Cubic RhSn2 from first principles

This crystal was built from PdSn2 (Fm-3m) by replacing Pd by Rh.

Method
The geometry is from r2SCAN (our DFT code, 500 eV cutoff) under symmetry constraints. Values from the hybrid HSE06 (our DFT code) follow a separate relaxation.

Computing times, on virtual CPUs of a shared AMD EPYC server
Method | k-points | One run
r2SCAN (our DFT code) | 10×10×10 | 16 s on 1 CPU
rSCAN (GPAW) | 10×10×10 | not given
HSE06 (our DFT code) | 8×8×8 | 78 s on 2 CPUs
M06-SX (VASP) | 8×8×8 | not given
PBEsol+DMFT (w2dynamics) | 16×16×16 | not given
One run is the wall time to compute the 3-atom cell from scratch, at fixed geometry with those k-points, plus any analysis of its bands, orbitals and charges, which differs between methods. M06-SX (VASP) takes its exact exchange from every second k-point along each axis. DMFT's k-points and times are for primitive cells, which can have fewer atoms, and one run covers its bands and all the iterations of its loop.

The plasma energy is the unscreened one, from the bands' slopes on the Fermi surface, which was sampled on a fine grid of its own, and not on the k-mesh. It is not the plasmon's energy, which is shifted by transitions between bands. Among metals that have been measured, Drude fits to optical data mostly come within 10% of such values for simple and noble metals. They are up to about 40% lower for transition metals and their compounds, and lower still for strongly correlated ones. The resistivity is only the part that phonons cause in a perfect, ordered crystal, by the Boltzmann equation with harmonic phonons and no thermal expansion. ABINIT's is scaled to our DFT code's PBEsol plasma energy. In tests, half of 74 compounds measured 1.1 to 2 times r2SCAN's value, or 1.2 to 2.1 times PBEsol's, in part from their defects. A quarter measured more, carbides often several times as much, and a few about a third less than was computed. HSE06 tends to make a metal's bands too wide and its moments too large, so a GGA is often nearer to measurement.

Properties
Formation energy (eV/atom): r2SCAN gives −0.408, HSE06 gives −0.542
Volume per atom (Å³): r2SCAN gives 21.30, HSE06 gives 21.02
Resistivity from phonons at 300 K (mean over directions), in μΩ cm: r2SCAN gives 13.7
Drude plasma energy (mean over directions), in eV: r2SCAN gives 6.18

It has no band gap in r2SCAN, and the states at the Fermi level are mainly Sn p and Rh d. It has none in HSE06 or M06-SX either. VdW-DF2 in the program VASP disagrees on the volume per atom, giving 24.57 Å³. Local-orbital PBEsol in the program CP2K disagrees on the formation energy, giving −0.175 eV/atom. Dynamical mean-field theory (PBEsol+DMFT in w2dynamics; U = 4.5 eV and J = 0.67 eV on Rh d) describes the paramagnet at 600 K. Such results depend on U and J. The paramagnet is a Fermi liquid. It has a mass enhancement of 1.0 and no large unscreened d moment.

Stability
At 0 K, r2SCAN finds no imaginary vibration in a supercell of 81 atoms.

Structure
The crystal is cubic (Fm-3m). Its primitive cell in fractional coordinates:
a, b, c = 4.487, 4.487, 4.487 Å; α, β, γ = 60°, 60°, 60°
Rh 0 0 0
Sn 0.25 0.25 0.25
Sn 0.75 0.75 0.75